Relaxed structures: SrMgBiI

Sheets with different numbers of (0001) layers were taken from layered SrMgBiI, stacked as in the bulk. Indices refer to the conventional cell of the ordered crystal (R-3m). Each sheet stands free in vacuum, and its atoms and in-plane lattice relaxed.

SrMgBiI (R-3m), relaxed in rVV10 (our DFT code):
{"group": "R-3m", "cell": {"a": 4.84, "c": 44.33}, "sites": [["Bi", "6c", 0, 0, 0.3783], ["I", "6c", 0, 0, 0.2023], ["Mg", "6c", 0, 0, 0.3107], ["Sr", "6c", 0, 0, 0.0911]]}

SrMgBiI (R-3m), relaxed in r2SCAN+D3(BJ) (our DFT code):
{"group": "R-3m", "cell": {"a": 4.779, "c": 44.655}, "sites": [["Bi", "6c", 0, 0, 0.3771], ["I", "6c", 0, 0, 0.2043], ["Mg", "6c", 0, 0, 0.3111], ["Sr", "6c", 0, 0, 0.0893]]}

SrMgBiI (R-3m), relaxed in LDA (SIESTA):
{"group": "R-3m", "cell": {"a": 4.743, "c": 42.997}, "sites": [["Bi", "6c", 0, 0, 0.3791], ["I", "6c", 0, 0, 0.2021], ["Mg", "6c", 0, 0, 0.3105], ["Sr", "6c", 0, 0, 0.0912]]}

A sheet of SrMgBiI (R-3m), 1 layer, relaxed in HSE06+D3 (VASP):
8
Lattice="4.7788 0 0 -2.3894 4.1386 0 0 0 24.6176" pbc="T T F"
I 2.389 1.38 6.531
Sr 0 0 8.315
Bi 0 2.759 10.359
Mg 2.389 1.38 11.317
Mg 0 2.759 13.301
Bi 2.389 1.38 14.259
Sr 0 0 16.303
I 0 2.759 18.087

A sheet of SrMgBiI (R-3m), 1 layer, relaxed in rVV10 (our DFT code):
8
Lattice="4.8273 0 0 -2.4137 4.1806 0 0 0 24.6176" pbc="T T F"
I 2.414 1.394 6.469
Sr 0 0 8.257
Bi 0 2.787 10.311
Mg 2.414 1.394 11.307
Mg 0 2.787 13.311
Bi 2.414 1.394 14.307
Sr 0 0 16.36
I 0 2.787 18.149

A sheet of SrMgBiI (R-3m), 1 layer, relaxed in r2SCAN+D3(BJ) (our DFT code):
8
Lattice="4.7756 0 0 -2.3878 4.1358 0 0 0 24.6176" pbc="T T F"
I 2.388 1.379 6.524
Sr 0 0 8.315
Bi 0 2.757 10.353
Mg 2.388 1.379 11.317
Mg 0 2.757 13.301
Bi 2.388 1.379 14.265
Sr 0 0 16.303
I 0 2.757 18.094

A sheet of SrMgBiI (R-3m), 1 layer, relaxed in LDA (SIESTA):
8
Lattice="4.7278 0 0 -2.3639 4.0944 0 0 0 24.6176" pbc="T T F"
I 2.364 1.365 6.642
Sr 0 0 8.378
Bi 0 2.73 10.34
Mg 2.364 1.365 11.327
Mg 0 2.73 13.291
Bi 2.364 1.365 14.278
Sr 0 0 16.24
I 0 2.73 17.975

A sheet of SrMgBiI (R-3m), 2 layers, relaxed in HSE06+D3 (VASP):
16
Lattice="4.7833 0 0 -2.3916 4.1424 0 0 0 39.3943" pbc="T T F"
I 2.392 1.381 6.449
Sr 0 0 8.228
Bi 0 2.762 10.269
Mg 2.392 1.381 11.226
Mg 0 2.762 13.208
Bi 2.392 1.381 14.164
Sr 0 0 16.197
I 0 2.762 17.961
I 0 0 21.434
Sr 0 2.762 23.197
Bi 2.392 1.381 25.231
Mg 0 0 26.187
Mg 2.392 1.381 28.169
Bi 0 0 29.125
Sr 0 2.762 31.166
I 2.392 1.381 32.946

A sheet of SrMgBiI (R-3m), 2 layers, relaxed in rVV10 (our DFT code):
16
Lattice="4.8368 0 0 -2.4184 4.1888 0 0 0 39.3943" pbc="T T F"
I 2.418 1.396 6.5
Sr 0 0 8.281
Bi 0 2.793 10.33
Mg 2.418 1.396 11.323
Mg 0 2.793 13.329
Bi 2.418 1.396 14.322
Sr 0 0 16.364
I 0 2.793 18.129
I 0 0 21.265
Sr 0 2.793 23.03
Bi 2.418 1.396 25.073
Mg 0 0 26.066
Mg 2.418 1.396 28.071
Bi 0 0 29.064
Sr 0 2.793 31.113
I 2.418 1.396 32.894

A sheet of SrMgBiI (R-3m), 2 layers, relaxed in r2SCAN+D3(BJ) (our DFT code):
16
Lattice="4.7773 0 0 -2.3887 4.1373 0 0 0 39.3943" pbc="T T F"
I 2.389 1.379 6.468
Sr 0 0 8.258
Bi 0 2.758 10.296
Mg 2.389 1.379 11.259
Mg 0 2.758 13.243
Bi 2.389 1.379 14.206
Sr 0 0 16.239
I 0 2.758 18.016
I 0 0 21.378
Sr 0 2.758 23.155
Bi 2.389 1.379 25.188
Mg 0 0 26.152
Mg 2.389 1.379 28.136
Bi 0 0 29.099
Sr 0 2.758 31.137
I 2.389 1.379 32.926

A sheet of SrMgBiI (R-3m), 2 layers, relaxed in LDA (SIESTA):
16
Lattice="4.735 0 0 -2.3675 4.1006 0 0 0 39.3943" pbc="T T F"
I 2.367 1.367 6.864
Sr 0 0 8.594
Bi 0 2.734 10.554
Mg 2.367 1.367 11.54
Mg 0 2.734 13.504
Bi 2.367 1.367 14.489
Sr 0 0 16.449
I 0 2.734 18.172
I 0 0 21.223
Sr 0 2.734 22.945
Bi 2.367 1.367 24.905
Mg 0 0 25.89
Mg 2.367 1.367 27.855
Bi 0 0 28.84
Sr 0 2.734 30.8
I 2.367 1.367 32.53
